Orthorhombic HfPdGe from first principles

HfPdGe was modelled from HfPdSi (Pnma) by replacing Si by Ge.

Method
The geometry is from r2SCAN (VASP, 500 eV cutoff) under symmetry constraints. Values from the machine-learned potential PET-OMAD-S follow a separate relaxation.

Computing times, on virtual CPUs of a shared Intel Xeon server
Method | k-points | One run
r2SCAN (VASP) | 5×8×4 | 3.7 min on 4 CPUs
HLE17 (VASP) | 5×8×4 | 4.4 min on 4 CPUs
HSE06 (VASP) | 3×5×3 | 21 min on 16 CPUs
PET-OMAD-S | n/a | under 1 s on 1 CPU
One run is the wall time to compute the 12-atom cell from scratch, at fixed geometry with those k-points, plus any analysis of its bands, orbitals and charges, which differs between methods.

The thermal expansion is from quasi-harmonic theory to first order, for the perfect crystal. Against 74 measured crystals, r2SCAN's mean coefficient was typically 10% off, and one time in ten 30% or more. PBEsol's was no worse, at 9% and 21%. The phonons were computed in supercells, with k-meshes of their own. The learned potential's expansion is only a rough guide: typically 10% off PBEsol's, and at times a third or more. The heat capacity is that of harmonic phonons and any free electrons at the static lattice, with the work of expansion. Against 65 measured crystals, the heat capacity in r2SCAN or PBEsol was typically 1.5% off, and one time in ten 5% or more.

Structure
data_HfPdGe
_symmetry_space_group_name_H-M 'Pnma'
_symmetry_Int_Tables_number 62
_cell_length_a 6.636
_cell_length_b 3.931
_cell_length_c 7.685
_cell_angle_alpha 90
_cell_angle_beta 90
_cell_angle_gamma 90
loop_
_atom_site_label
_atom_site_fract_x
_atom_site_fract_y
_atom_site_fract_z
Ge1 0.2487 0.25 0.1236
Pd1 0.1409 0.25 0.4381
Hf1 0.0317 0.25 0.8158

Properties
Property | r2SCAN | PET-OMAD-S
Formation energy (eV/atom) | −0.872 | −0.902
Volume per atom (Å³) | 16.70 | 16.45
Mean linear thermal expansion coefficient at 300 K (10⁻⁶/K) | 9.32 | 10.34
Heat capacity at constant pressure at 300 K (J/(K·mol of atoms)) | 24.1 | 24.2

It has no band gap in r2SCAN.

Stability
At 0 K, r2SCAN finds no imaginary vibration at the zone centre.